Relaxed structures from a DFT study of Ta on Sn's site in SnO2 (P42/mnm)

They can include metastable forms and reference structures, such as a clean host or a free molecule. Learned potentials proposed many of the starting structures, and made any amorphous part.

A periodic cell (O48Sn23Ta, charge +1), relaxed in r2SCAN:
72
Lattice="9.5187 0 0 0 9.5187 0 0 0 9.6027" pbc="T T T"
Ta 0.001 0.001 0
O 8.611 0.906 1.521
O 0.908 8.612 1.521
O 3.823 0.917 1.594
Sn 2.389 2.389 1.601
Sn 7.126 2.394 1.596
O 0.919 3.824 1.594
O 5.678 3.842 1.599
O 3.842 5.676 1.6
O 8.602 5.695 1.594
Sn 2.394 7.125 1.596
Sn 7.132 7.131 1.601
O 5.697 8.602 1.594
Sn 0.001 -0.001 3.208
Sn 4.76 0 3.197
O 1.444 1.443 3.182
O 6.233 1.445 3.191
O 3.3 3.298 3.204
O 8.076 3.285 3.191
Sn 0.001 4.759 3.197
Sn 4.761 4.759 3.205
O 1.444 6.233 3.191
O 6.221 6.221 3.204
O 3.288 8.074 3.191
O 8.077 8.075 3.182
O 3.833 0.922 4.8
O 8.595 0.923 4.801
Sn 2.373 2.372 4.8
Sn 7.139 2.381 4.8
O 0.923 3.832 4.799
O 5.687 3.835 4.8
O 3.835 5.685 4.8
O 8.597 5.686 4.8
Sn 2.382 7.138 4.799
Sn 7.148 7.146 4.8
O 0.925 8.595 4.8
O 5.688 8.597 4.799
Sn 0.001 0.001 6.394
Sn 4.76 0 6.402
O 1.444 1.444 6.418
O 6.232 1.445 6.408
O 3.3 3.299 6.395
O 8.076 3.286 6.408
Sn 0.001 4.759 6.401
Sn 4.76 4.76 6.396
O 1.445 6.233 6.408
O 6.221 6.221 6.396
O 3.288 8.074 6.408
O 8.077 8.075 6.418
O 3.823 0.916 8.005
Sn 2.389 2.388 7.998
Sn 7.126 2.393 8.004
O 0.918 3.823 8.005
O 5.678 3.842 8.001
O 3.842 5.677 8
O 8.602 5.694 8.005
Sn 2.393 7.126 8.003
Sn 7.133 7.131 7.999
O 5.697 8.602 8.005
O 8.612 0.906 8.077
O 0.908 8.613 8.08
Sn 4.76 0 9.601
O 1.418 1.42 9.601
O 6.213 1.461 9.601
O 3.297 3.296 9.601
O 8.06 3.304 9.601
Sn 0.001 4.759 9.601
Sn 4.76 4.76 9.601
O 1.461 6.213 9.601
O 6.223 6.224 9.601
O 3.308 8.057 9.601
O 8.102 8.1 9.602

A periodic cell (O96Sn47Ta, charge +1), relaxed in r2SCAN:
144
Lattice="-9.5187 -9.5187 0 9.5187 -9.5187 0 0 -9.5187 9.6027" pbc="T T T"
O -1.454 -15.736 0
Sn 0 -14.273 0
O -3.306 -12.824 0
O 1.458 -12.827 0
O -6.216 -10.973 0
O -1.456 -10.975 0
O 3.309 -10.977 0
Sn -4.754 -9.519 0
Sn 0 -9.519 0
Sn 4.754 -9.518 0
O -8.101 -8.1 0
O -3.308 -8.06 0
O 1.456 -8.063 0
O 6.216 -8.064 0
O -6.223 -6.224 0
O -1.458 -6.21 0
O 3.306 -6.213 0
Sn -4.759 -4.76 0
Sn 0 -4.765 0
Sn 4.759 -4.759 0
O -3.295 -3.295 0
O 1.454 -3.302 0
O -1.418 -1.418 0
Ta 0 0 0
O -0.909 -18.13 1.528
O -8.611 -10.427 1.528
Sn -2.394 -16.644 1.597
Sn 2.388 -16.65 1.605
O -3.838 -15.199 1.602
O 0.92 -15.218 1.594
O -5.681 -13.357 1.602
O -0.925 -13.358 1.602
O 3.837 -13.356 1.599
Sn -7.125 -11.912 1.598
Sn -2.381 -11.899 1.6
Sn 2.38 -11.899 1.6
Sn 7.131 -11.906 1.604
O -3.839 -10.444 1.602
O 0.925 -10.444 1.601
O 5.7 -10.439 1.594
O -5.7 -8.599 1.594
O -0.925 -8.594 1.601
O 3.839 -8.593 1.602
Sn -2.38 -7.139 1.6
Sn 2.381 -7.138 1.6
O -3.837 -5.682 1.599
O 0.925 -5.679 1.602
O -0.92 -3.819 1.594
O -1.443 -20.481 3.184
Sn 0 -19.038 3.214
O -3.287 -17.595 3.192
O 1.443 -17.594 3.184
O -1.442 -15.751 3.192
O -6.214 -15.733 3.201
O 3.301 -15.737 3.205
Sn -4.759 -14.278 3.204
Sn 0.003 -14.28 3.2
Sn 4.76 -14.278 3.201
O -8.076 -12.805 3.192
O -3.304 -12.823 3.201
O 1.457 -12.826 3.201
O 6.218 -12.819 3.205
O -6.232 -10.961 3.192
O -1.454 -10.973 3.202
O 3.307 -10.976 3.201
Sn -4.761 -9.516 3.2
Sn 0 -9.519 3.197
Sn 4.761 -9.522 3.2
O -3.307 -8.062 3.201
O 1.454 -8.065 3.202
O -1.457 -6.212 3.201
Sn -0.003 -4.758 3.2
O -0.924 -22.87 4.802
Sn -2.377 -21.414 4.804
O -3.832 -19.961 4.801
O 0.925 -19.963 4.798
O -0.925 -18.112 4.798
O 3.832 -18.114 4.802
Sn -2.381 -16.657 4.801
Sn 2.377 -16.661 4.804
O -3.834 -15.203 4.801
O 0.924 -15.205 4.802
O 5.685 -15.203 4.801
O -5.685 -13.353 4.801
O -0.924 -13.351 4.801
O 3.834 -13.353 4.801
Sn -7.138 -11.899 4.802
Sn -2.377 -11.896 4.798
Sn 2.381 -11.899 4.801
O -3.832 -10.442 4.801
O 0.925 -10.444 4.805
O -0.925 -8.594 4.805
O 3.832 -8.595 4.801
Sn -2.381 -7.138 4.801
Sn 2.377 -7.142 4.798
O 0.924 -5.687 4.801
Sn 0.003 -23.798 6.402
O 1.457 -22.345 6.402
O -1.454 -20.491 6.401
O 3.307 -20.495 6.402
Sn -4.761 -19.035 6.402
Sn 0 -19.037 6.406
Sn 4.761 -19.04 6.402
O -3.307 -17.58 6.402
O 1.454 -17.583 6.401
O 6.232 -17.595 6.411
O 8.076 -15.751 6.411
O -6.218 -15.737 6.398
O -1.457 -15.73 6.402
O 3.304 -15.733 6.401
Sn -4.759 -14.278 6.401
Sn -0.003 -14.277 6.402
Sn 4.759 -14.278 6.399
O -3.301 -12.819 6.398
O 1.442 -12.805 6.411
O 6.214 -12.823 6.401
O -1.443 -10.963 6.419
O 3.287 -10.961 6.411
Sn 0 -9.519 6.389
O 1.444 -8.075 6.419
O 0.92 -24.737 8.009
O -0.925 -22.877 8.001
O 3.836 -22.875 8.004
Sn -2.381 -21.418 8.003
Sn 2.38 -21.417 8.003
O -3.839 -19.963 8
O 0.925 -19.963 8.002
O 5.7 -19.957 8.009
O -5.7 -18.117 8.009
O -0.925 -18.112 8.002
O 3.839 -18.112 8
Sn -2.38 -16.658 8.003
Sn 2.381 -16.657 8.003
Sn -7.131 -16.65 7.998
Sn 7.125 -16.644 8.005
O -3.837 -15.201 8.004
O 0.925 -15.198 8
O 5.681 -15.199 8.001
O 3.838 -13.357 8.001
O -0.92 -13.338 8.009
Sn -2.387 -11.906 7.998
Sn 2.393 -11.912 8.005
O 8.611 -18.129 8.074
O 0.909 -10.426 8.075

A periodic cell (O48Sn23Ta, charge +1), relaxed in HSE06:
72
Lattice="9.5187 0 0 0 9.5187 0 0 0 9.6027" pbc="T T T"
Ta 0.001 0.001 0
O 8.613 0.904 1.52
O 0.906 8.614 1.521
O 3.825 0.915 1.594
Sn 2.389 2.388 1.601
Sn 7.126 2.393 1.596
O 0.917 3.826 1.595
O 5.676 3.844 1.599
O 3.844 5.674 1.6
O 8.604 5.693 1.594
Sn 2.394 7.125 1.596
Sn 7.132 7.131 1.601
O 5.695 8.604 1.595
Sn 0.001 -0.001 3.208
Sn 4.76 0 3.197
O 1.446 1.445 3.182
O 6.235 1.447 3.191
O 3.298 3.296 3.204
O 8.074 3.283 3.191
Sn 0.001 4.759 3.197
Sn 4.761 4.759 3.205
O 1.446 6.235 3.191
O 6.223 6.223 3.204
O 3.286 8.072 3.191
O 8.075 8.073 3.182
O 3.835 0.92 4.8
O 8.597 0.921 4.8
Sn 2.373 2.372 4.8
Sn 7.139 2.381 4.8
O 0.921 3.834 4.799
O 5.685 3.837 4.8
O 3.837 5.683 4.8
O 8.599 5.684 4.799
Sn 2.382 7.138 4.799
Sn 7.148 7.146 4.8
O 0.923 8.597 4.8
O 5.686 8.599 4.8
Sn 0.001 0.001 6.394
Sn 4.76 0 6.402
O 1.446 1.446 6.418
O 6.234 1.447 6.408
O 3.298 3.297 6.395
O 8.074 3.284 6.408
Sn 0.001 4.759 6.401
Sn 4.761 4.76 6.396
O 1.447 6.234 6.408
O 6.223 6.223 6.396
O 3.286 8.072 6.408
O 8.075 8.073 6.418
O 3.825 0.915 8.005
Sn 2.389 2.388 7.998
Sn 7.126 2.393 8.004
O 0.917 3.825 8.005
O 5.676 3.844 8.001
O 3.844 5.675 8
O 8.604 5.692 8.005
Sn 2.393 7.126 8.003
Sn 7.133 7.131 7.999
O 5.695 8.604 8.005
O 8.614 0.904 8.077
O 0.907 8.614 8.08
Sn 4.76 0 9.601
O 1.42 1.422 9.601
O 6.215 1.463 9.601
O 3.295 3.294 9.601
O 8.058 3.302 9.601
Sn 0.001 4.759 9.601
Sn 4.76 4.76 9.601
O 1.464 6.215 9.601
O 6.225 6.226 9.601
O 3.306 8.055 9.601
O 8.1 8.097 9.602

A periodic cell (O48Sn23Ta, net moment 1 μB), relaxed in HSE06:
72
Lattice="9.5187 0 0 0 9.5187 0 0 0 9.6027" pbc="T T T"
O 1.463 6.212 -0.001
O 3.308 8.056 0
O 8.612 0.906 1.516
O 0.908 8.612 1.515
O 3.824 0.917 1.595
Sn 2.389 2.388 1.601
Sn 7.127 2.393 1.594
O 0.918 3.824 1.592
O 5.678 3.842 1.597
O 3.842 5.677 1.599
O 8.602 5.694 1.595
Sn 2.394 7.126 1.596
Sn 7.132 7.13 1.6
O 5.697 8.602 1.592
Sn 0.001 0 3.207
Sn 4.761 0 3.197
O 1.446 1.445 3.181
O 6.236 1.444 3.188
O 3.3 3.298 3.203
O 8.077 3.283 3.188
Sn 0.001 4.759 3.197
Sn 4.761 4.759 3.204
O 1.445 6.234 3.19
O 6.221 6.22 3.203
O 3.287 8.074 3.19
O 8.075 8.073 3.181
O 3.835 0.922 4.8
O 8.595 0.924 4.801
Sn 2.374 2.373 4.8
Sn 7.139 2.381 4.799
O 0.924 3.835 4.799
O 5.687 3.833 4.799
O 3.834 5.685 4.801
O 8.597 5.684 4.8
Sn 2.382 7.138 4.8
Sn 7.146 7.145 4.8
O 0.926 8.595 4.799
O 5.685 8.597 4.799
Sn 0.001 0 6.394
Sn 4.76 0 6.402
O 1.446 1.446 6.419
O 6.234 1.445 6.409
O 3.3 3.298 6.397
O 8.075 3.285 6.41
Sn 0.001 4.76 6.402
Sn 4.761 4.759 6.396
O 1.444 6.235 6.411
O 6.221 6.221 6.397
O 3.285 8.075 6.411
O 8.075 8.073 6.418
O 3.824 0.916 8.007
Sn 2.389 2.388 7.999
Sn 7.127 2.393 8.004
O 0.918 3.824 8.005
O 5.678 3.842 8.001
O 3.842 5.677 8.003
O 8.603 5.695 8.007
Sn 2.393 7.127 8.005
Sn 7.132 7.131 8
O 5.696 8.602 8.005
O 8.612 0.907 8.084
O 0.908 8.612 8.084
Ta 0.001 0.001 9.602
Sn 4.761 0 9.601
O 1.419 1.419 9.601
O 6.213 1.463 9.6
O 3.296 3.295 9.601
O 8.058 3.306 9.6
Sn 0.001 4.759 9.601
Sn 4.76 4.76 9.601
O 6.224 6.224 9.601
O 8.101 8.1 9.601

A periodic cell (O48Sn23Ta, charge +1), relaxed in DD-RSH-CAM:
72
Lattice="9.5187 0 0 0 9.5187 0 0 0 9.6027" pbc="T T T"
Ta 0.001 0.001 -0.001
O 8.616 0.902 1.527
O 0.904 8.616 1.528
O 3.83 0.915 1.595
Sn 2.386 2.385 1.606
Sn 7.123 2.397 1.594
O 0.916 3.829 1.595
O 5.673 3.848 1.598
O 3.848 5.671 1.598
O 8.604 5.689 1.595
Sn 2.398 7.122 1.594
Sn 7.135 7.134 1.606
O 5.691 8.604 1.595
Sn 0.001 0 3.213
Sn 4.76 0 3.198
O 1.446 1.446 3.189
O 6.233 1.454 3.19
O 3.296 3.294 3.203
O 8.067 3.286 3.19
Sn 0.001 4.76 3.198
Sn 4.76 4.76 3.204
O 1.454 6.233 3.19
O 6.225 6.224 3.203
O 3.287 8.065 3.19
O 8.074 8.073 3.189
O 3.837 0.918 4.8
O 8.598 0.921 4.8
Sn 2.377 2.376 4.8
Sn 7.137 2.382 4.8
O 0.919 3.837 4.8
O 5.681 3.839 4.8
O 3.839 5.68 4.8
O 8.601 5.681 4.8
Sn 2.383 7.136 4.8
Sn 7.144 7.143 4.8
O 0.922 8.598 4.8
O 5.683 8.601 4.8
Sn 0.001 0 6.387
Sn 4.76 0 6.402
O 1.447 1.446 6.411
O 6.233 1.454 6.41
O 3.296 3.295 6.397
O 8.067 3.286 6.41
Sn 0.001 4.759 6.402
Sn 4.76 4.759 6.395
O 1.454 6.233 6.41
O 6.224 6.224 6.397
O 3.287 8.065 6.41
O 8.074 8.072 6.411
O 3.829 0.915 8.005
Sn 2.386 2.385 7.993
Sn 7.123 2.397 8.005
O 0.916 3.829 8.005
O 5.673 3.848 8.002
O 3.848 5.671 8.001
O 8.604 5.689 8.005
Sn 2.398 7.122 8.006
Sn 7.135 7.134 7.993
O 5.691 8.604 8.005
O 8.617 0.902 8.071
O 0.904 8.616 8.072
Sn 4.76 0 9.601
O 1.421 1.421 9.601
O 6.216 1.466 9.601
O 3.288 3.286 9.601
O 8.054 3.302 9.601
Sn 0.001 4.759 9.601
Sn 4.76 4.76 9.601
O 1.467 6.216 9.601
O 6.233 6.233 9.601
O 3.305 8.052 9.601
O 8.099 8.098 9.601

A periodic cell (O48Sn23Ta, net moment 1 μB), relaxed in DD-RSH-CAM:
72
Lattice="9.5187 0 0 0 9.5187 0 0 0 9.6027" pbc="T T T"
O 1.466 6.214 -0.001
O 3.307 8.053 -0.001
O 8.615 0.904 1.522
O 0.906 8.614 1.521
O 3.828 0.917 1.595
Sn 2.386 2.385 1.607
Sn 7.124 2.396 1.592
O 0.918 3.827 1.593
O 5.675 3.845 1.595
O 3.846 5.673 1.598
O 8.602 5.691 1.595
Sn 2.397 7.122 1.593
Sn 7.135 7.134 1.607
O 5.693 8.602 1.593
Sn 0.001 0 3.213
Sn 4.76 0 3.198
O 1.445 1.445 3.187
O 6.235 1.45 3.187
O 3.298 3.297 3.202
O 8.07 3.284 3.187
Sn 0.001 4.759 3.197
Sn 4.76 4.759 3.204
O 1.452 6.233 3.188
O 6.222 6.222 3.202
O 3.287 8.067 3.188
O 8.075 8.074 3.188
O 3.838 0.92 4.801
O 8.596 0.923 4.801
Sn 2.378 2.377 4.8
Sn 7.138 2.382 4.8
O 0.922 3.837 4.799
O 5.684 3.836 4.798
O 3.837 5.683 4.801
O 8.599 5.681 4.801
Sn 2.383 7.137 4.8
Sn 7.143 7.142 4.8
O 0.925 8.596 4.799
O 5.683 8.598 4.799
Sn 0.001 0 6.387
Sn 4.76 0 6.402
O 1.446 1.445 6.412
O 6.233 1.451 6.412
O 3.299 3.297 6.397
O 8.069 3.286 6.412
Sn 0.001 4.76 6.402
Sn 4.76 4.759 6.396
O 1.451 6.234 6.412
O 6.222 6.221 6.397
O 3.286 8.068 6.412
O 8.075 8.074 6.412
O 3.828 0.916 8.007
Sn 2.386 2.385 7.993
Sn 7.123 2.397 8.006
O 0.918 3.828 8.004
O 5.675 3.846 8.002
O 3.846 5.673 8.004
O 8.603 5.691 8.007
Sn 2.397 7.123 8.008
Sn 7.135 7.134 7.993
O 5.692 8.602 8.004
O 8.615 0.904 8.079
O 0.905 8.615 8.078
Ta 0.001 0 9.601
Sn 4.76 0 9.601
O 1.419 1.419 9.601
O 6.214 1.465 9.6
O 3.288 3.287 9.601
O 8.055 3.305 9.6
Sn 0.001 4.759 9.601
Sn 4.76 4.76 9.601
O 6.233 6.232 9.601
O 8.101 8.1 9.601
